Relaxed structures: WN

In WN, one N atom in 12 was replaced by C or O. All runs used one cell of 24 atoms, in which the atoms and the lattice relaxed.

WN (Pm-3m), relaxed in HSE06:
{"group": "Pm-3m", "cell": {"a": 4.085}, "sites": [["N", "3d", 0, 0, 0.5], ["W", "3c", 0, 0.5, 0.5]]}

WN (Pm-3m), relaxed in HSE12:
{"group": "Pm-3m", "cell": {"a": 4.079}, "sites": [["N", "3d", 0, 0, 0.5], ["W", "3c", 0, 0.5, 0.5]]}

C substituting for N in WN (Pm-3m), 1 in 12, relaxed in r2SCAN:
{"group": "I4/mmm", "cell": {"a": 8.222, "c": 8.209}, "sites": [["C", "2b", 0, 0, 0.5], ["N", "2a", 0, 0, 0], ["N", "4c", 0, 0.5, 0], ["N", "16n", 0, 0.2511, 0.2492], ["W", "8f", 0.25, 0.25, 0.25], ["W", "8i", 0, 0.2505, 0], ["W", "8j", 0, 0.2489, 0.5]]}

C substituting for N in WN (Pm-3m), 1 in 12, relaxed in PBEsol:
{"group": "I4/mmm", "cell": {"a": 8.197, "c": 8.181}, "sites": [["C", "2b", 0, 0, 0.5], ["N", "2a", 0, 0, 0], ["N", "4c", 0, 0.5, 0], ["N", "16n", 0, 0.251, 0.2493], ["W", "8f", 0.25, 0.25, 0.25], ["W", "8i", 0, 0.2504, 0], ["W", "8j", 0, 0.2495, 0.5]]}

C substituting for N in WN (Pm-3m), 1 in 12, relaxed in HSE06:
{"group": "I4/mmm", "cell": {"a": 8.188, "c": 8.177}, "sites": [["C", "2b", 0, 0, 0.5], ["N", "2a", 0, 0, 0], ["N", "4c", 0, 0.5, 0], ["N", "16n", 0, 0.2511, 0.2492], ["W", "8f", 0.25, 0.25, 0.25], ["W", "8i", 0, 0.2504, 0], ["W", "8j", 0, 0.2491, 0.5]]}

C substituting for N in WN (Pm-3m), 1 in 12, relaxed in HSE12:
{"group": "I4/mmm", "cell": {"a": 8.176, "c": 8.165}, "sites": [["C", "2b", 0, 0, 0.5], ["N", "2a", 0, 0, 0], ["N", "4c", 0, 0.5, 0], ["N", "16n", 0, 0.2511, 0.2492], ["W", "8f", 0.25, 0.25, 0.25], ["W", "8i", 0, 0.2504, 0], ["W", "8j", 0, 0.2491, 0.5]]}

O substituting for N in WN (Pm-3m), 1 in 12, relaxed in r2SCAN:
{"group": "I4/mmm", "cell": {"a": 8.219, "c": 8.174}, "sites": [["N", "2a", 0, 0, 0], ["N", "4c", 0, 0.5, 0], ["N", "16n", 0, 0.2491, 0.251], ["O", "2b", 0, 0, 0.5], ["W", "8f", 0.25, 0.25, 0.25], ["W", "8i", 0, 0.2479, 0], ["W", "8j", 0, 0.2574, 0.5]]}

O substituting for N in WN (Pm-3m), 1 in 12, relaxed in PBEsol:
{"group": "I4/mmm", "cell": {"a": 8.19, "c": 8.151}, "sites": [["N", "2a", 0, 0, 0], ["N", "4c", 0, 0.5, 0], ["N", "16n", 0, 0.2492, 0.2509], ["O", "2b", 0, 0, 0.5], ["W", "8f", 0.25, 0.25, 0.25], ["W", "8i", 0, 0.2482, 0], ["W", "8j", 0, 0.257, 0.5]]}

O substituting for N in WN (Pm-3m), 1 in 12, relaxed in HSE06:
{"group": "I4/mmm", "cell": {"a": 8.185, "c": 8.141}, "sites": [["N", "2a", 0, 0, 0], ["N", "4c", 0, 0.5, 0], ["N", "16n", 0, 0.249, 0.251], ["O", "2b", 0, 0, 0.5], ["W", "8f", 0.25, 0.25, 0.25], ["W", "8i", 0, 0.248, 0], ["W", "8j", 0, 0.2573, 0.5]]}

O substituting for N in WN (Pm-3m), 1 in 12, relaxed in HSE12:
{"group": "I4/mmm", "cell": {"a": 8.174, "c": 8.128}, "sites": [["N", "2a", 0, 0, 0], ["N", "4c", 0, 0.5, 0], ["N", "16n", 0, 0.2488, 0.251], ["O", "2b", 0, 0, 0.5], ["W", "8f", 0.25, 0.25, 0.25], ["W", "8i", 0, 0.2481, 0], ["W", "8j", 0, 0.2573, 0.5]]}
